YLuAg4O8 (I-4)

This crystal was built from LuCu2O4 (I41/a) by replacing 50% of the Lu by Y in an ordered pattern, then replacing Cu by Ag.

The geometry is from r2SCAN (VASP, 520 eV cutoff) under symmetry constraints. Values from the machine-learned potential SevenNet-l3i5 follow a separate relaxation.

Computing times, on virtual CPUs of a shared Intel Xeon server
Method | k-points | One run
r2SCAN (VASP) | 8×8×8 | 5.3 min on 16 CPUs
SevenNet-l3i5 | n/a | under 1 s on 1 CPU
One run is the wall time to compute the 14-atom cell from scratch, at fixed geometry with those k-points, plus any analysis of its bands, orbitals and charges, which differs between methods.

The density of states is a broadened average over interpolated bands, and can be 20% or more from the value at the Fermi level itself.

data_YLuAg4O8
_symmetry_space_group_name_H-M 'I-4'
_symmetry_Int_Tables_number 82
_cell_length_a 5.883
_cell_length_b 5.883
_cell_length_c 10.027
_cell_angle_alpha 90
_cell_angle_beta 90
_cell_angle_gamma 90
loop_
_atom_site_label
_atom_site_fract_x
_atom_site_fract_y
_atom_site_fract_z
O1 0.1826 0.6617 0.0559
O2 0.1815 0.1538 0.1928
Ag1 0.4985 0.2492 0.125
Y1 0 0.5 0.25
Lu1 0 0 0

Property | r2SCAN | SevenNet-l3i5
Formation energy (eV/atom) | −1.525 | −1.329
Volume per atom (Å³) | 12.40 | 12.82
Bulk modulus (GPa) | n/a | 138
Density of states within 0.4 eV of E_F (states/eV per atom) | 0.52 | n/a

It has no band gap in r2SCAN, and the states at the Fermi level are mainly O p and Ag d.

At 0 K, SevenNet-l3i5 finds no imaginary vibration at the zone centre.